Relaxed structures: TiTaSi2

In TiTaSi2, one Si atom in 18 was replaced by Al or Ga. All runs used one cell of 36 atoms, in which the atoms and the lattice relaxed.

Al substituting for Si in TiTaSi2 (P-6m2), 1 in 18, relaxed in r2SCAN (VASP):
{"group": "P3m1", "cell": {"a": 8.783, "c": 8.323}, "sites": [["Al", "1a", 0, 0, 0.7447], ["Si", "1a", 0, 0, 0.2561], ["Si", "1b", "1/3", "2/3", 0.2532], ["Si", "1b", "1/3", "2/3", 0.7464], ["Si", "1c", "2/3", "1/3", 0.2536], ["Si", "1c", "2/3", "1/3", 0.7457], ["Si", "6e", 0.0049, 0.3272, 0.7466], ["Si", "6e", 0.3417, 0.0037, 0.2536], ["Ta", "3d", 0.111, 0.5555, 0.9969], ["Ta", "3d", 0.1115, 0.223, 0.009], ["Ta", "3d", 0.4443, 0.2221, 0.9972], ["Ti", "3d", 0.1116, 0.5558, 0.503], ["Ti", "3d", 0.1132, 0.2264, 0.4915], ["Ti", "3d", 0.4442, 0.2221, 0.5021]]}

Al substituting for Si in TiTaSi2 (P-6m2), 1 in 18, relaxed in PBEsol (VASP):
{"group": "P3m1", "cell": {"a": 8.716, "c": 8.313}, "sites": [["Al", "1a", 0, 0, 0.7438], ["Si", "1a", 0, 0, 0.2568], ["Si", "1b", "1/3", "2/3", 0.254], ["Si", "1b", "1/3", "2/3", 0.7457], ["Si", "1c", "2/3", "1/3", 0.2546], ["Si", "1c", "2/3", "1/3", 0.745], ["Si", "6e", 0.0037, 0.3292, 0.7458], ["Si", "6e", 0.3392, 0.0027, 0.2544], ["Ta", "3d", 0.111, 0.5555, 0.9978], ["Ta", "3d", 0.1115, 0.223, 0.0072], ["Ta", "3d", 0.4443, 0.2221, 0.998], ["Ti", "3d", 0.1117, 0.5559, 0.502], ["Ti", "3d", 0.1133, 0.2266, 0.4932], ["Ti", "3d", 0.4441, 0.222, 0.5015]]}

Ga substituting for Si in TiTaSi2 (P-6m2), 1 in 18, relaxed in r2SCAN (VASP):
{"group": "P3m1", "cell": {"a": 8.786, "c": 8.316}, "sites": [["Ga", "1b", "1/3", "2/3", 0.7434], ["Si", "1a", 0, 0, 0.2536], ["Si", "1a", 0, 0, 0.746], ["Si", "1b", "1/3", "2/3", 0.2556], ["Si", "1c", "2/3", "1/3", 0.2536], ["Si", "1c", "2/3", "1/3", 0.7465], ["Si", "6e", 0.0025, 0.3399, 0.7466], ["Si", "6e", 0.3304, 0.0026, 0.2537], ["Ta", "3d", 0.1104, 0.5552, 0.0059], ["Ta", "3d", 0.1112, 0.2224, 0.998], ["Ta", "3d", 0.4444, 0.2222, 0.9986], ["Ti", "3d", 0.1077, 0.5538, 0.4942], ["Ti", "3d", 0.111, 0.222, 0.5015], ["Ti", "3d", 0.445, 0.2225, 0.5015]]}

Ga substituting for Si in TiTaSi2 (P-6m2), 1 in 18, relaxed in PBEsol (VASP):
{"group": "P3m1", "cell": {"a": 8.719, "c": 8.307}, "sites": [["Ga", "1a", 0, 0, 0.7429], ["Si", "1a", 0, 0, 0.2562], ["Si", "1b", "1/3", "2/3", 0.2543], ["Si", "1b", "1/3", "2/3", 0.7457], ["Si", "1c", "2/3", "1/3", 0.2545], ["Si", "1c", "2/3", "1/3", 0.7453], ["Si", "6e", 0.0028, 0.3316, 0.7459], ["Si", "6e", 0.3371, 0.0019, 0.2545], ["Ta", "3d", 0.1111, 0.5555, 0.999], ["Ta", "3d", 0.1114, 0.2229, 0.0046], ["Ta", "3d", 0.4443, 0.2222, 0.9988], ["Ti", "3d", 0.1116, 0.5558, 0.501], ["Ti", "3d", 0.1128, 0.2255, 0.4954], ["Ti", "3d", 0.4447, 0.2223, 0.5009]]}
